Relaxed structures: Ti3Nb3Al2C4

The amount of In in Ti3Nb3Al2C4 was varied, by putting it in place of one Al atom in cells of 36 and 24 atoms. In each cell the atoms and the lattice relaxed.

Ti3Nb3Al2C4 (P-3m1), relaxed in PBEsol (GPAW):
{"group": "P-3m1", "cell": {"a": 3.078, "c": 18.778}, "sites": [["Al", "2c", 0, 0, 0.245], ["C", "2d", "1/3", "2/3", 0.0679], ["C", "2d", "1/3", "2/3", 0.4295], ["Nb", "1b", 0, 0, 0.5], ["Nb", "2d", "1/3", "2/3", 0.6348], ["Ti", "1a", 0, 0, 0], ["Ti", "2d", "1/3", "2/3", 0.8753]]}

Ti3Nb3Al2C4 (P-3m1), relaxed in r2SCAN (VASP):
{"group": "P-3m1", "cell": {"a": 3.106, "c": 18.932}, "sites": [["Al", "2c", 0, 0, 0.2443], ["C", "2d", "1/3", "2/3", 0.0679], ["C", "2d", "1/3", "2/3", 0.4289], ["Nb", "1b", 0, 0, 0.5], ["Nb", "2d", "1/3", "2/3", 0.6363], ["Ti", "1a", 0, 0, 0], ["Ti", "2d", "1/3", "2/3", 0.8754]]}

In substituting for Al in Ti3Nb3Al2C4 (P-3m1), 16.7% In, relaxed in PBEsol (GPAW):
{"group": "P31m", "cell": {"a": 5.341, "c": 18.868}, "sites": [["Al", "1a", 0, 0, 0.2449], ["Al", "2b", "1/3", "2/3", 0.2448], ["Al", "2b", "1/3", "2/3", 0.7544], ["C", "3c", 0, 0.3333, 0.4284], ["C", "3c", 0, 0.3334, 0.069], ["C", "3c", 0, 0.667, 0.5687], ["C", "3c", 0, 0.6674, 0.9338], ["In", "1a", 0, 0, 0.757], ["Nb", "1a", 0, 0, 0.4985], ["Nb", "2b", "1/3", "2/3", 0.4985], ["Nb", "3c", 0, 0.3349, 0.6321], ["Nb", "3c", 0, 0.6666, 0.3646], ["Ti", "1a", 0, 0, 0.0014], ["Ti", "2b", "1/3", "2/3", 0.0017], ["Ti", "3c", 0, 0.3359, 0.8778], ["Ti", "3c", 0, 0.6668, 0.1254]]}

In substituting for Al in Ti3Nb3Al2C4 (P-3m1), 25% In, relaxed in PBEsol (GPAW):
24
Lattice="3.0879 0 0 -1.5439 2.6742 0 0 0 37.7827" pbc="T T T"
C 0 1.783 1.233
Ti 1.544 0.891 2.295
Al 0 0 4.551
Nb 1.544 0.891 6.803
C 0 1.783 8.008
Nb 0 0 9.33
C 1.544 0.891 10.654
Nb 0 1.783 11.842
In 0 0 14.284
Ti 0 1.783 16.688
C 1.544 0.891 17.729
Ti 0 0 19.012
C 0 1.783 20.28
Ti 1.544 0.891 21.343
Al 0 0 23.595
Nb 1.544 0.891 25.849
C 0 1.783 27.052
Nb 0 0 28.373
C 1.544 0.891 29.695
Nb 0 1.783 30.897
Al 0 0 33.151
Ti 0 1.783 35.407
C 1.544 0.891 36.469
Ti 0 0 37.742
